Relaxed structures: Zr2HfS2Se4

Biaxial strain was applied to Zr2HfS2Se4 in the (0001) plane. Positive strain is tensile. The atoms and the rest of the lattice relaxed, so that the only stress is the imposed one.

Zr2HfS2Se4 (P3m1), relaxed in rVV10 (Quantum ESPRESSO):
{"group": "P3m1", "cell": {"a": 3.774, "c": 18.206}, "sites": [["Hf", "1a", 0, 0, 0.3278], ["S", "1b", "1/3", "2/3", 0.7492], ["S", "1c", "2/3", "1/3", 0.2517], ["Se", "1b", "1/3", "2/3", 0.0887], ["Se", "1b", "1/3", "2/3", 0.4171], ["Se", "1c", "2/3", "1/3", 0.5821], ["Se", "1c", "2/3", "1/3", 0.9111], ["Zr", "1a", 0, 0, 0.6726], ["Zr", "1a", 0, 0, 0.9999]]}

Zr2HfS2Se4 (P3m1), -1.5% biaxial strain in the (0001) plane, relaxed in r2SCAN+rVV10 (VASP):
{"group": "P3m1", "cell": {"a": 3.68, "c": 18.403}, "sites": [["Hf", "1a", 0, 0, 0.3281], ["S", "1b", "1/3", "2/3", 0.7488], ["S", "1c", "2/3", "1/3", 0.2528], ["Se", "1b", "1/3", "2/3", 0.088], ["Se", "1b", "1/3", "2/3", 0.4154], ["Se", "1c", "2/3", "1/3", 0.5827], ["Se", "1c", "2/3", "1/3", 0.9122], ["Zr", "1a", 0, 0, 0.0001], ["Zr", "1a", 0, 0, 0.6719]]}

Zr2HfS2Se4 (P3m1), -1.5% biaxial strain in the (0001) plane, relaxed in rev-vdW-DF2 (VASP):
{"group": "P3m1", "cell": {"a": 3.662, "c": 18.261}, "sites": [["Hf", "1a", 0, 0, 0.3282], ["S", "1b", "1/3", "2/3", 0.7504], ["S", "1c", "2/3", "1/3", 0.2511], ["Se", "1b", "1/3", "2/3", 0.0899], ["Se", "1b", "1/3", "2/3", 0.4178], ["Se", "1c", "2/3", "1/3", 0.5808], ["Se", "1c", "2/3", "1/3", 0.91], ["Zr", "1a", 0, 0, 0.6719], ["Zr", "1a", 0, 0, 0.9999]]}

Zr2HfS2Se4 (P3m1), -1.5% biaxial strain in the (0001) plane, relaxed in rVV10 (Quantum ESPRESSO):
{"group": "P3m1", "cell": {"a": 3.717, "c": 18.352}, "sites": [["Hf", "1a", 0, 0, 0.3278], ["S", "1b", "1/3", "2/3", 0.7502], ["S", "1c", "2/3", "1/3", 0.2509], ["Se", "1b", "1/3", "2/3", 0.0892], ["Se", "1b", "1/3", "2/3", 0.4177], ["Se", "1c", "2/3", "1/3", 0.5815], ["Se", "1c", "2/3", "1/3", 0.9103], ["Zr", "1a", 0, 0, 0.6726], ["Zr", "1a", 0, 0, 0.9998]]}

Zr2HfS2Se4 (P3m1), -0.75% biaxial strain in the (0001) plane, relaxed in r2SCAN+rVV10 (VASP):
{"group": "P3m1", "cell": {"a": 3.708, "c": 18.336}, "sites": [["Hf", "1a", 0, 0, 0.3281], ["S", "1b", "1/3", "2/3", 0.7483], ["S", "1c", "2/3", "1/3", 0.2532], ["Se", "1b", "1/3", "2/3", 0.0877], ["Se", "1b", "1/3", "2/3", 0.4151], ["Se", "1c", "2/3", "1/3", 0.583], ["Se", "1c", "2/3", "1/3", 0.9126], ["Zr", "1a", 0, 0, 0.0001], ["Zr", "1a", 0, 0, 0.6719]]}

Zr2HfS2Se4 (P3m1), -0.75% biaxial strain in the (0001) plane, relaxed in rev-vdW-DF2 (VASP):
{"group": "P3m1", "cell": {"a": 3.69, "c": 18.188}, "sites": [["Hf", "1a", 0, 0, 0.3281], ["S", "1b", "1/3", "2/3", 0.7499], ["S", "1c", "2/3", "1/3", 0.2515], ["Se", "1b", "1/3", "2/3", 0.0894], ["Se", "1b", "1/3", "2/3", 0.4174], ["Se", "1c", "2/3", "1/3", 0.5811], ["Se", "1c", "2/3", "1/3", 0.9105], ["Zr", "1a", 0, 0, 0.672], ["Zr", "1a", 0, 0, 0]]}

Zr2HfS2Se4 (P3m1), -0.75% biaxial strain in the (0001) plane, relaxed in rVV10 (Quantum ESPRESSO):
{"group": "P3m1", "cell": {"a": 3.745, "c": 18.279}, "sites": [["Hf", "1a", 0, 0, 0.3278], ["S", "1b", "1/3", "2/3", 0.7496], ["S", "1c", "2/3", "1/3", 0.2513], ["Se", "1b", "1/3", "2/3", 0.089], ["Se", "1b", "1/3", "2/3", 0.4174], ["Se", "1c", "2/3", "1/3", 0.5818], ["Se", "1c", "2/3", "1/3", 0.9107], ["Zr", "1a", 0, 0, 0.6725], ["Zr", "1a", 0, 0, 0.9999]]}

Zr2HfS2Se4 (P3m1), +0.75% biaxial strain in the (0001) plane, relaxed in r2SCAN+rVV10 (VASP):
{"group": "P3m1", "cell": {"a": 3.764, "c": 18.202}, "sites": [["Hf", "1a", 0, 0, 0.3281], ["S", "1b", "1/3", "2/3", 0.7474], ["S", "1c", "2/3", "1/3", 0.2541], ["Se", "1b", "1/3", "2/3", 0.087], ["Se", "1b", "1/3", "2/3", 0.4144], ["Se", "1c", "2/3", "1/3", 0.5836], ["Se", "1c", "2/3", "1/3", 0.9133], ["Zr", "1a", 0, 0, 0.0002], ["Zr", "1a", 0, 0, 0.6719]]}

Zr2HfS2Se4 (P3m1), +0.75% biaxial strain in the (0001) plane, relaxed in rev-vdW-DF2 (VASP):
{"group": "P3m1", "cell": {"a": 3.745, "c": 18.07}, "sites": [["Hf", "1a", 0, 0, 0.3281], ["S", "1b", "1/3", "2/3", 0.7488], ["S", "1c", "2/3", "1/3", 0.2525], ["Se", "1b", "1/3", "2/3", 0.0887], ["Se", "1b", "1/3", "2/3", 0.4167], ["Se", "1c", "2/3", "1/3", 0.5818], ["Se", "1c", "2/3", "1/3", 0.9114], ["Zr", "1a", 0, 0, 0], ["Zr", "1a", 0, 0, 0.672]]}

Zr2HfS2Se4 (P3m1), +0.75% biaxial strain in the (0001) plane, relaxed in rVV10 (Quantum ESPRESSO):
{"group": "P3m1", "cell": {"a": 3.802, "c": 18.132}, "sites": [["Hf", "1a", 0, 0, 0.3277], ["S", "1b", "1/3", "2/3", 0.7487], ["S", "1c", "2/3", "1/3", 0.2522], ["Se", "1b", "1/3", "2/3", 0.0884], ["Se", "1b", "1/3", "2/3", 0.4168], ["Se", "1c", "2/3", "1/3", 0.5823], ["Se", "1c", "2/3", "1/3", 0.9114], ["Zr", "1a", 0, 0, 0.6726], ["Zr", "1a", 0, 0, 0.9999]]}

Zr2HfS2Se4 (P3m1), +1.5% biaxial strain in the (0001) plane, relaxed in r2SCAN+rVV10 (VASP):
{"group": "P3m1", "cell": {"a": 3.792, "c": 18.132}, "sites": [["Hf", "1a", 0, 0, 0.3281], ["S", "1b", "1/3", "2/3", 0.7469], ["S", "1c", "2/3", "1/3", 0.2546], ["Se", "1b", "1/3", "2/3", 0.0867], ["Se", "1b", "1/3", "2/3", 0.4141], ["Se", "1c", "2/3", "1/3", 0.584], ["Se", "1c", "2/3", "1/3", 0.9137], ["Zr", "1a", 0, 0, 0.0002], ["Zr", "1a", 0, 0, 0.6719]]}

Zr2HfS2Se4 (P3m1), +1.5% biaxial strain in the (0001) plane, relaxed in rev-vdW-DF2 (VASP):
{"group": "P3m1", "cell": {"a": 3.773, "c": 18.007}, "sites": [["Hf", "1a", 0, 0, 0.328], ["S", "1b", "1/3", "2/3", 0.7483], ["S", "1c", "2/3", "1/3", 0.253], ["Se", "1b", "1/3", "2/3", 0.0883], ["Se", "1b", "1/3", "2/3", 0.4163], ["Se", "1c", "2/3", "1/3", 0.5821], ["Se", "1c", "2/3", "1/3", 0.9118], ["Zr", "1a", 0, 0, 0.0001], ["Zr", "1a", 0, 0, 0.6721]]}

Zr2HfS2Se4 (P3m1), +1.5% biaxial strain in the (0001) plane, relaxed in rVV10 (Quantum ESPRESSO):
{"group": "P3m1", "cell": {"a": 3.83, "c": 18.054}, "sites": [["Hf", "1a", 0, 0, 0.3277], ["S", "1b", "1/3", "2/3", 0.7482], ["S", "1c", "2/3", "1/3", 0.2526], ["Se", "1b", "1/3", "2/3", 0.0881], ["Se", "1b", "1/3", "2/3", 0.4165], ["Se", "1c", "2/3", "1/3", 0.5826], ["Se", "1c", "2/3", "1/3", 0.9117], ["Zr", "1a", 0, 0, 0.6726], ["Zr", "1a", 0, 0, 0.9999]]}

Zr2HfS2Se4 (P3m1), +1.5% biaxial strain in the (0001) plane, other dimensions held, relaxed in r2SCAN+rVV10 (VASP):
{"group": "P3m1", "cell": {"a": 3.792, "c": 18.27}, "sites": [["Hf", "1a", 0, 0, 0.3281], ["S", "1b", "1/3", "2/3", 0.7464], ["S", "1c", "2/3", "1/3", 0.2551], ["Se", "1b", "1/3", "2/3", 0.0861], ["Se", "1b", "1/3", "2/3", 0.4135], ["Se", "1c", "2/3", "1/3", 0.5845], ["Se", "1c", "2/3", "1/3", 0.9143], ["Zr", "1a", 0, 0, 0.0002], ["Zr", "1a", 0, 0, 0.6718]]}

Zr2HfS2Se4 (P3m1), +1.5% biaxial strain in the (0001) plane, other dimensions held, relaxed in rev-vdW-DF2 (VASP):
{"group": "P3m1", "cell": {"a": 3.773, "c": 18.133}, "sites": [["Hf", "1a", 0, 0, 0.3281], ["S", "1b", "1/3", "2/3", 0.7478], ["S", "1c", "2/3", "1/3", 0.2535], ["Se", "1b", "1/3", "2/3", 0.0878], ["Se", "1b", "1/3", "2/3", 0.4158], ["Se", "1c", "2/3", "1/3", 0.5826], ["Se", "1c", "2/3", "1/3", 0.9123], ["Zr", "1a", 0, 0, 0.0001], ["Zr", "1a", 0, 0, 0.672]]}

Zr2HfS2Se4 (P3m1), +1.5% biaxial strain in the (0001) plane, other dimensions held, relaxed in rVV10 (Quantum ESPRESSO):
{"group": "P3m1", "cell": {"a": 3.83, "c": 18.206}, "sites": [["Hf", "1a", 0, 0, 0.3276], ["S", "1b", "1/3", "2/3", 0.7478], ["S", "1c", "2/3", "1/3", 0.253], ["Se", "1b", "1/3", "2/3", 0.0875], ["Se", "1b", "1/3", "2/3", 0.4158], ["Se", "1c", "2/3", "1/3", 0.5833], ["Se", "1c", "2/3", "1/3", 0.9124], ["Zr", "1a", 0, 0, 0.6727], ["Zr", "1a", 0, 0, 0.9999]]}
